Computed properties of Sc2Ge2Te5 (P-3m1)

The starting structure is that of Ge2Sb2Te5 (P-3m1), with Sb replaced by Sc.

The geometry is from rVV10 (our DFT code, 420 eV cutoff) under symmetry constraints. Single-point runs followed with the hybrid HSE06 (VASP). Values from r2SCAN+rVV10 (our DFT code) follow a separate relaxation.

Computing times, on virtual CPUs of a shared Intel Xeon (Granite Rapids) server
Method | k-points | One run
rVV10 (our DFT code) | 7×7×2 | 68 s on 1 CPU
r2SCAN+rVV10 (our DFT code) | 7×7×2 | 49 s on 1 CPU
HSE06 (VASP) | 4×4×1 | not given
One run is the wall time to compute the 9-atom cell from scratch, at fixed geometry with those k-points, plus any analysis of its bands, orbitals and charges, which differs between methods.

Spin-orbit coupling is left out of the properties listed below, though the crystal holds Te. The geometry comes from the rVV10 functional, which tends to make lattice constants too large, by up to about 3%.

Property | rVV10 | HSE06 | r2SCAN+rVV10
Band gap (eV) | 0.72 | 1.11 | 0.77
Formation energy (eV/atom) | −0.666 | n/a | −0.768
Volume per atom (Å³) | 29.76 | n/a | 28.50
Bulk modulus (GPa) | 36 | n/a | n/a
Harmonic-mean electron mass (m_e) | 0.516 | n/a | n/a
Harmonic-mean hole mass (m_e) | 0.81 | n/a | 0.62
Shear modulus (GPa) | 21 | n/a | n/a
Highest TO phonon at Γ (cm⁻¹) | 227 | n/a | 246

In rVV10 the gap is indirect; the valence edge is mainly Te p; the conduction edge is mainly Sc d and Ge p.

At 0 K, rVV10 finds it unstable, with imaginary vibration at the zone centre (down to 28i cm⁻¹), though local-orbital LDA in the program CP2K finds no imaginary vibration at the zone centre.

Trigonal, P-3m1 (No. 164), with a = 4.235 Å, c = 17.247 Å
Sc 2c (0, 0, 0.3186)
Ge 2d (2/3, 1/3, 0.1023)
Te 1a (0, 0, 0), 2d (1/3, 2/3, 0.2075), 2d (2/3, 1/3, 0.4056)

Sc has 6 Te at 2.87 to 3.11 Å; Ge has 6 Te at 3.01 to 3.04 Å.